Relaxed structures: Cu3In3Sn2

In Cu3In3Sn2, every In atom was replaced by Ga, Ag or Bi. Each began in the structure of Cu3In3Sn2, and the atoms and the lattice relaxed within its symmetry.

Cu3In3Sn2 (P4mm), unstable to distortion according to a learned potential, relaxed in PBE:
{"group": "P4mm", "cell": {"a": 3.248, "c": 15.819}, "sites": [["Cu", "1b", 0.5, 0.5, 0.1194], ["Cu", "1b", 0.5, 0.5, 0.3499], ["Cu", "1b", 0.5, 0.5, 0.9052], ["In", "1a", 0, 0, 0.0138], ["In", "1a", 0, 0, 0.4577], ["In", "1b", 0.5, 0.5, 0.6229], ["Sn", "1a", 0, 0, 0.2348], ["Sn", "1a", 0, 0, 0.7962]]}

Cu3Ga3Sn2 (P4mm), unstable to distortion according to a learned potential, relaxed in PBE:
{"group": "P4mm", "cell": {"a": 3.136, "c": 14.716}, "sites": [["Cu", "1b", 0.5, 0.5, 0.1009], ["Cu", "1b", 0.5, 0.5, 0.3778], ["Cu", "1b", 0.5, 0.5, 0.9128], ["Ga", "1a", 0, 0, 0.0079], ["Ga", "1a", 0, 0, 0.4726], ["Ga", "1b", 0.5, 0.5, 0.6062], ["Sn", "1a", 0, 0, 0.2381], ["Sn", "1a", 0, 0, 0.7837]]}

Cu3Ag3Sn2 (P4mm), unstable to distortion according to a learned potential, relaxed in PBE:
{"group": "P4mm", "cell": {"a": 3.33, "c": 12.551}, "sites": [["Ag", "1a", 0, 0, 0.0068], ["Ag", "1a", 0, 0, 0.4816], ["Ag", "1b", 0.5, 0.5, 0.6126], ["Cu", "1b", 0.5, 0.5, 0.1163], ["Cu", "1b", 0.5, 0.5, 0.3721], ["Cu", "1b", 0.5, 0.5, 0.8978], ["Sn", "1a", 0, 0, 0.2451], ["Sn", "1a", 0, 0, 0.7678]]}

Cu3Bi3Sn2 (P4mm), unstable to distortion according to a learned potential, relaxed in PBE:
{"group": "P4mm", "cell": {"a": 3.429, "c": 15.748}, "sites": [["Bi", "1a", 0, 0, 0.0189], ["Bi", "1a", 0, 0, 0.4469], ["Bi", "1b", 0.5, 0.5, 0.63], ["Cu", "1b", 0.5, 0.5, 0.1456], ["Cu", "1b", 0.5, 0.5, 0.3313], ["Cu", "1b", 0.5, 0.5, 0.8943], ["Sn", "1a", 0, 0, 0.236], ["Sn", "1a", 0, 0, 0.7972]]}

Cu3Bi3Sn2 (P4mm), held on the lattice of Cu3In3Sn2, relaxed in r2SCAN:
{"group": "P4mm", "cell": {"a": 3.167, "c": 15.93}, "sites": [["Bi", "1a", 0, 0, 0.014], ["Bi", "1a", 0, 0, 0.4562], ["Bi", "1b", 0.5, 0.5, 0.6285], ["Cu", "1b", 0.5, 0.5, 0.1372], ["Cu", "1b", 0.5, 0.5, 0.3414], ["Cu", "1b", 0.5, 0.5, 0.8921], ["Sn", "1a", 0, 0, 0.2378], ["Sn", "1a", 0, 0, 0.7929]]}

Cu3Bi3Sn2 (P4mm), held on the lattice of Cu3In3Sn2, relaxed in PBE:
{"group": "P4mm", "cell": {"a": 3.248, "c": 15.819}, "sites": [["Bi", "1a", 0, 0, 0.0152], ["Bi", "1a", 0, 0, 0.4555], ["Bi", "1b", 0.5, 0.5, 0.6279], ["Cu", "1b", 0.5, 0.5, 0.1386], ["Cu", "1b", 0.5, 0.5, 0.3404], ["Cu", "1b", 0.5, 0.5, 0.8922], ["Sn", "1a", 0, 0, 0.238], ["Sn", "1a", 0, 0, 0.7922]]}
